Hf2AgCu (P4/mmm)

Hf2AgCu was derived from Hf2PdCu (P4/mmm) by replacing Pd by Ag.

Structure relaxed by r2SCAN in our DFT code. Relaxed separately: PBEsol (our DFT code).

Computing times, on virtual CPUs of a shared AMD EPYC server
Method | k-points | One run
r2SCAN (our DFT code) | 11×11×6 | 41 s on 1 CPU
PBEsol (our DFT code) | 11×11×6 | 23 s on 1 CPU
rMS-RPBEl (VASP) | 11×11×6 | not given
LAK (VASP) | 11×11×6 | not given
HSE06 (our DFT code) | 9×9×5 | 38 s on 4 CPUs
One run is the wall time to compute the 4-atom cell from scratch, at fixed geometry with those k-points, plus any analysis of its bands, orbitals and charges, which differs between methods.

The cell's proportions changed by 32% as it relaxed. The plasma energy is the unscreened one, from the bands' slopes on the Fermi surface, which was sampled on a fine grid of its own, and not on the k-mesh. It is not the plasmon's energy, which is shifted by transitions between bands. Among metals that have been measured, Drude fits to optical data mostly come within 10% of such values for simple and noble metals. They are up to about 40% lower for transition metals and their compounds, and lower still for strongly correlated ones. The mean over directions is a root mean square. Spin-orbit coupling can matter with Hf: in tests on metals with 5d elements, it lowered the plasma energy by 5% typically and 17% at most. The product ρλ of resistivity and mean free path follows from the Fermi surface alone, which was sampled on a fine grid of its own, and not on the k-mesh. It assumes one mean free path λ for all electrons, and gives neither ρ nor λ by itself. The smaller it is, the less resistivity a thin film's or wire's surfaces add. As a guide to real films it is rough: among metals that have been measured, fits to resistivity against thickness match it for some, and are larger for most, at times tenfold. The mean over directions is a harmonic one, and can be far from the value in any one direction: here the values in the basal plane and along c differ by a factor of up to 1.9. Spin-orbit coupling can matter with Hf: in tests on W and Pt, it raised ρλ by 10 to 25%.

Method | Formation energy (eV/atom) | Volume per atom (Å³) | Drude plasma energy (mean over directions), in eV | Resistivity times mean free path, ρλ (mean over directions), in 10⁻¹⁶ Ω m²
r2SCAN | 0.025 | 17.93 | 5.81 | 7.2
PBEsol | −0.028 | 17.47 | 5.92 | 7.0

It has no band gap in r2SCAN, and the states at the Fermi level are mainly Hf d. It has none in HSE06 either.

At 0 K, PBEsol finds no imaginary vibration in a supercell of 128 atoms. In r2SCAN it is unstable against its elements.

{"space_group": "P4/mmm (No. 123)", "abc_angstrom": [3.032, 3.032, 7.799], "angles": [90, 90, 90], "sites": [["Cu", "1d", 0.5, 0.5, 0.5], ["Ag", "1c", 0.5, 0.5, 0], ["Hf", "2g", 0, 0, 0.2711]]}